Relaxed structures: Ga2SeS

In Ga2SeS, one S atom in 8 (site 1 of 2) was replaced by Br or Te. All runs used one cell of 32 atoms, in which the atoms and the lattice relaxed.

Br substituting for S (site 1 of 2) in Ga2SeS (P3m1), 1 in 8, relaxed in PBE+D3(BJ) (GPAW):
{"group": "P3m1", "cell": {"a": 7.44, "c": 15.628}, "sites": [["Br", "1a", 0, 0, 0.1445], ["Ga", "1a", 0, 0, 0.425], ["Ga", "1a", 0, 0, 0.5821], ["Ga", "1c", "2/3", "1/3", 0.0834], ["Ga", "1c", "2/3", "1/3", 0.9253], ["Ga", "3d", 0.1692, 0.3384, 0.9214], ["Ga", "3d", 0.1938, 0.3876, 0.0755], ["Ga", "3d", 0.5001, 0.0002, 0.5819], ["Ga", "3d", 0.5001, 0.0002, 0.4248], ["S", "1b", "1/3", "2/3", 0.6489], ["S", "3d", 0.3334, 0.1667, 0.649], ["S", "3d", 0.5021, 0.0043, 0.1535], ["Se", "1a", 0, 0, 0.848], ["Se", "1b", "1/3", "2/3", 0.3476], ["Se", "3d", 0.3332, 0.1666, 0.3474], ["Se", "3d", 0.5018, 0.0036, 0.8449]]}

Te substituting for S (site 1 of 2) in Ga2SeS (P3m1), 1 in 8, relaxed in PBE+D3(BJ) (GPAW):
{"group": "P3m1", "cell": {"a": 7.446, "c": 15.812}, "sites": [["Ga", "1a", 0, 0, 0.4274], ["Ga", "1a", 0, 0, 0.5826], ["Ga", "1c", "2/3", "1/3", 0.0763], ["Ga", "1c", "2/3", "1/3", 0.9209], ["Ga", "3d", 0.0012, 0.5006, 0.5832], ["Ga", "3d", 0.0024, 0.5012, 0.428], ["Ga", "3d", 0.1682, 0.3363, 0.9205], ["Ga", "3d", 0.1716, 0.3433, 0.0754], ["S", "1b", "1/3", "2/3", 0.6502], ["S", "3d", 0.0003, 0.5001, 0.1428], ["S", "3d", 0.3332, 0.1666, 0.6487], ["Se", "1a", 0, 0, 0.8463], ["Se", "1b", "1/3", "2/3", 0.3495], ["Se", "3d", 0.3352, 0.1676, 0.3519], ["Se", "3d", 0.5006, 0.0011, 0.8436], ["Te", "1a", 0, 0, 0.1646]]}
